Relaxed structures: GaAlNAs

Superlattices of GaAlNAs and GaInNAs were built with (0001) interfaces. Each has n planes of Al and then n of In, and n was varied. Indices refer to the conventional cell of the ordered crystal (P3m1). Each stands free: its atoms and lattice relaxed, so the two kinds of layer share one in-plane lattice. The two pure crystals are given unstrained, in the same structure.

Ga2AlInN2As2 (P3m1), 2 + 2 superlattice, relaxed in PBE (VASP):
{"group": "P3m1", "cell": {"a": 3.665, "c": 25.295}, "sites": [["Al", "1a", 0, 0, 0.5202], ["Al", "1a", 0, 0, 0.7565], ["As", "1b", "1/3", "2/3", 0.2141], ["As", "1b", "1/3", "2/3", 0.477], ["As", "1b", "1/3", "2/3", 0.7139], ["As", "1b", "1/3", "2/3", 0.9508], ["Ga", "1b", "1/3", "2/3", 0.1133], ["Ga", "1b", "1/3", "2/3", 0.3788], ["Ga", "1b", "1/3", "2/3", 0.616], ["Ga", "1b", "1/3", "2/3", 0.8508], ["In", "1a", 0, 0, 0.0079], ["In", "1a", 0, 0, 0.272], ["N", "1a", 0, 0, 0.0944], ["N", "1a", 0, 0, 0.3578], ["N", "1a", 0, 0, 0.5949], ["N", "1a", 0, 0, 0.8317]]}
